Tetragonal Fe5Pt4Ni4 from first principles

The starting structure is a calculated one from the Alexandria database (agm005710706).

Method
The geometry is from PBEsol (VASP, 450 eV cutoff) under symmetry constraints. Single-point runs followed with r2SCAN (VASP). Values from the machine-learned potential MACE-MPA-0 follow a separate relaxation.

Computing times, on virtual CPUs of a shared Intel Xeon server
Method | k-points | One run
PBEsol (VASP) | 9×9×9 | not given
r2SCAN (VASP) | 9×9×9 | not given
MACE-MPA-0 | n/a | under 1 s on 1 CPU
PBEsol+DMFT (w2dynamics) | 10×10×10 | 19 min on 16 CPUs
One run is the wall time to compute the 13-atom cell from scratch, at fixed geometry with those k-points, plus any analysis of its bands, orbitals and charges, which differs between methods. DMFT's k-points and times are for primitive cells, which can have fewer atoms, and one run covers its bands and all the iterations of its loop.

The density of states is a broadened average over interpolated bands, and can be 20% or more from the value at the Fermi level itself. The spins were started parallel, and another order may lie lower. The k-mesh alone can make changes of about 3% in the density of states, so its trend here is hardly resolved.

Structure
{"space_group": "I4/m (No. 87)", "abc_angstrom": [9.438, 9.438, 3.615], "angles": [90, 90, 90], "sites": [["Fe", "2a", 0, 0, 0], ["Fe", "8h", 0.3005, 0.4599, 0], ["Ni", "8h", 0.3896, 0.074, 0], ["Pt", "8h", 0.1455, 0.2296, 0]]}

Properties
Formation energy (eV/atom): PBEsol gives −0.102, MACE-MPA-0 gives −0.129
Spin moment per atom (μB): PBEsol gives 1.36, r2SCAN gives 1.49
Volume per atom (Å³): PBEsol gives 12.38, MACE-MPA-0 gives 13.02
Bulk modulus (GPa): MACE-MPA-0 gives 192
Density of states within 0.4 eV of E_F (states/eV per atom): PBEsol gives 1.08, r2SCAN gives 0.77

It has no band gap in PBEsol, and the states at the Fermi level are mainly Fe d and Ni d. Dynamical mean-field theory (PBEsol+DMFT in w2dynamics; U = 6.6 eV and J = 0.82 eV on Fe d; U = 8.5 eV and J = 0.93 eV on Ni d) describes the paramagnet at 600 K. Such results depend on U and J. The paramagnet is a bad metal, in which d electrons of Fe scatter too strongly to form quasiparticles, so it has no mass enhancement. It has unscreened d moments of up to 2.4 μB.

Stability
At 0 K, MACE-MPA-0 finds no imaginary vibration in a supercell of 26 atoms.